Relaxed structures: SnGeSe3

In SnGeSe3, a fraction x of the Ge atoms was replaced by Si. Every composition used one cell of 10 atoms with 2 of these sites, and the atoms and the lattice relaxed.

SnGeSe3 (R-3), relaxed in PBEsol (our DFT code):
{"group": "R-3", "cell": {"a": 6.634, "c": 19.237}, "sites": [["Ge", "6c", 0, 0, 0.3229], ["Se", "18f", 0.0123, 0.6183, 0.0868], ["Sn", "6c", 0, 0, 0.1411]]}

SnGeSe3 (R-3), relaxed in AM05 (VASP):
{"group": "R-3", "cell": {"a": 6.653, "c": 19.28}, "sites": [["Ge", "6c", 0, 0, 0.3233], ["Se", "18f", 0.0105, 0.6188, 0.0868], ["Sn", "6c", 0, 0, 0.1424]]}

SnGeSe3 (R-3), relaxed in vdW-DF3-opt1 (Quantum ESPRESSO):
{"group": "R-3", "cell": {"a": 6.678, "c": 19.352}, "sites": [["Ge", "6c", 0, 0, 0.3227], ["Se", "18f", 0.0116, 0.6201, 0.087], ["Sn", "6c", 0, 0, 0.1407]]}

SnGeSe3 (R-3), relaxed in LDA (CP2K):
{"group": "R-3", "cell": {"a": 6.586, "c": 19.109}, "sites": [["Ge", "6c", 0, 0, 0.3217], ["Se", "18f", 0.0129, 0.6164, 0.0872], ["Sn", "6c", 0, 0, 0.1384]]}

Sn2SiGeSe6 (R3), relaxed in AM05 (VASP):
{"group": "R3", "cell": {"a": 6.618, "c": 19.181}, "sites": [["Ge", "3a", 0, 0, 0.3254], ["Se", "9b", 0.0573, 0.7152, 0.4135], ["Se", "9b", 0.0743, 0.36, 0.2537], ["Si", "3a", 0, 0, 0.6732], ["Sn", "3a", 0, 0, 0.1381], ["Sn", "3a", 0, 0, 0.8617]]}

Sn2SiGeSe6 (R3), relaxed in vdW-DF3-opt1 (Quantum ESPRESSO):
{"group": "R3", "cell": {"a": 6.649, "c": 19.226}, "sites": [["Ge", "3a", 0, 0, 0.6753], ["Se", "9b", 0.0079, 0.6183, 0.9193], ["Se", "9b", 0.0285, 0.4065, 0.0802], ["Si", "3a", 0, 0, 0.3261], ["Sn", "3a", 0, 0, 0.1369], ["Sn", "3a", 0, 0, 0.8631]]}

Sn2SiGeSe6 (R3), relaxed in LDA (CP2K):
{"group": "R3", "cell": {"a": 6.562, "c": 18.979}, "sites": [["Ge", "3a", 0, 0, 0.3243], ["Se", "9b", 0.0582, 0.7185, 0.4152], ["Se", "9b", 0.076, 0.3604, 0.2521], ["Si", "3a", 0, 0, 0.6741], ["Sn", "3a", 0, 0, 0.1349], ["Sn", "3a", 0, 0, 0.8648]]}

SnSiSe3 (R-3), relaxed in AM05 (VASP):
{"group": "R-3", "cell": {"a": 6.445, "c": 20.578}, "sites": [["Se", "18f", 0.0024, 0.3872, 0.0697], ["Si", "6c", 0, 0, 0.3317], ["Sn", "6c", 0, 0, 0.1319]]}

SnSiSe3 (R-3), relaxed in vdW-DF3-opt1 (Quantum ESPRESSO):
{"group": "R-3", "cell": {"a": 6.489, "c": 20.321}, "sites": [["Se", "18f", 0.0046, 0.6156, 0.0713], ["Si", "6c", 0, 0, 0.3306], ["Sn", "6c", 0, 0, 0.1332]]}

SnSiSe3 (R-3), relaxed in r2SCAN (our DFT code) (doubtful: it relaxed to a cell whose proportions differ from the given one's by over 8%):
{"group": "R-3", "cell": {"a": 6.405, "c": 22.867}, "sites": [["Se", "18f", 0.0009, 0.6182, 0.063], ["Si", "6c", 0, 0, 0.333], ["Sn", "6c", 0, 0, 0.1172]]}

SnSiSe3 (R-3), relaxed in LDA (CP2K):
{"group": "R-3", "cell": {"a": 6.423, "c": 19.989}, "sites": [["Se", "18f", 0.0053, 0.6136, 0.0724], ["Si", "6c", 0, 0, 0.3303], ["Sn", "6c", 0, 0, 0.1322]]}
